Hexagonal Mg2Ga2O5 from first principles

Mg2Ga2O5 was derived from Mg2Sc2O5 (P63mc; itself made from Zn2In2O5 by substitution) by replacing Sc by In, then replacing In by Ga.

Method
r2SCAN: meta-GGA DFT (VASP), gave the structure
HSE06: hybrid DFT (VASP), at the r2SCAN geometry
PBEsol: plane-wave DFT (VASP), relaxed for itself
MACE-MPA-0: machine-learned potential, relaxed for itself

Computing times, on virtual CPUs of a shared Intel Xeon server
Method | k-points | One run
r2SCAN (VASP) | 7×7×1 | 3.7 min on 1 CPU
PBEsol (VASP) | 7×7×1 | 93 s on 1 CPU
SCAN (VASP) | 7×7×1 | 18 min on 1 CPU
TASK (VASP) | 7×7×1 | 3.5 min on 1 CPU
RS-DDH (VASP) | 4×4×1 | 4.1 min on 6 CPUs
HSE06 (VASP) | 5×5×1 | 6.3 min on 12 CPUs
HSE06+BSE (VASP) | 8×8×1 | 8.6 min on 16 CPUs
MACE-MPA-0 | n/a | under 1 s on 1 CPU
One run is the wall time to compute the 18-atom cell from scratch, at fixed geometry with those k-points, plus any analysis of its bands, orbitals and charges, which differs between methods. One run of RS-DDH (VASP) leaves out the run for its permittivity. Semilocal runs correct the energies, forces and stresses of HSE06 (VASP) for a coarse k-mesh, and a single run's time leaves them out. The time of a method with +BSE in its name includes its semilocal bands and screening, but not the run whose gap it borrows.

Optical values are for the mean permittivity over polarisations, from direct transitions, broadened by 0.1 eV or more, and lack excitons, local fields and phonons. They have a k-mesh of their own, which can leave them a few per cent off. For HSE06 they come from the transitions of r2SCAN, all moved by the difference between the direct gaps, which can jump by a few tenths of an eV where that gap changes its k-point or its bands. The onset of absorption is not the band gap. In tests on known crystals, it was typically 23% too low in PBEsol and 8% too low in r2SCAN, but 9% too high with the hybrid HSE06. They have a k-mesh of their own (12×12×2), which can leave them a few per cent off. In tests on transparent crystals, the index at 589 nm was typically 11% too high in PBEsol and 6% too high in r2SCAN, and 3 or 4% off with the hybrid HSE06. The HSE06 k-mesh is coarse, which can put its gap about 0.05 eV off.

Structure
data_Mg2Ga2O5
_symmetry_space_group_name_H-M 'P63/mmc'
_symmetry_Int_Tables_number 194
_cell_length_a 3.211
_cell_length_b 3.211
_cell_length_c 21.968
_cell_angle_alpha 90
_cell_angle_beta 90
_cell_angle_gamma 120
loop_
_atom_site_label
_atom_site_fract_x
_atom_site_fract_y
_atom_site_fract_z
O1 0.6667 0.3333 0.1601
O2 0.3333 0.6667 0.0436
O3 0.3333 0.6667 0.25
Mg1 0.3333 0.6667 0.1333
Ga1 0 0 0
Ga2 0.6667 0.3333 0.25

Mg has 4 O at 1.95 to 1.97 Å.

Stability
At 0 K, PBEsol finds no imaginary vibration at the zone centre.

Properties
Property | r2SCAN | HSE06 | PBEsol | MACE-MPA-0
Band gap (eV) | 3.11 | 4.08 | 2.41 | n/a
Formation energy (eV/atom) | −2.435 | n/a | −2.264 | −2.310
Volume per atom (Å³) | 10.90 | n/a | 10.96 | 11.29
Onset of strong absorption (10 per μm), in eV | n/a | 4.89 | n/a | n/a
Reflectance at 589 nm (%) | 9.3 | 8.1 | 11.9 | n/a
Refractive index at 589 nm | 1.88 | 1.79 | 2.05 | n/a

In r2SCAN the gap is nearly direct; the valence edge is mainly O p; the conduction edge is mainly Ga s and O s. Excitons were added by the Bethe-Salpeter equation (HSE06+BSE, in VASP), on r2SCAN bands moved rigidly to the gap of HSE06. The equation's k-mesh and limited bands can put its refractive index 5% off, or 10% near the absorption edge. HSE06's gap is often 1 to 3 eV too narrow in a wide-gap crystal, and about 1 eV in a thin film, which puts the excitons too low by as much, and an index up to 15% too high. In HSE06+BSE, the mean refractive index at 589 nm is 1.97.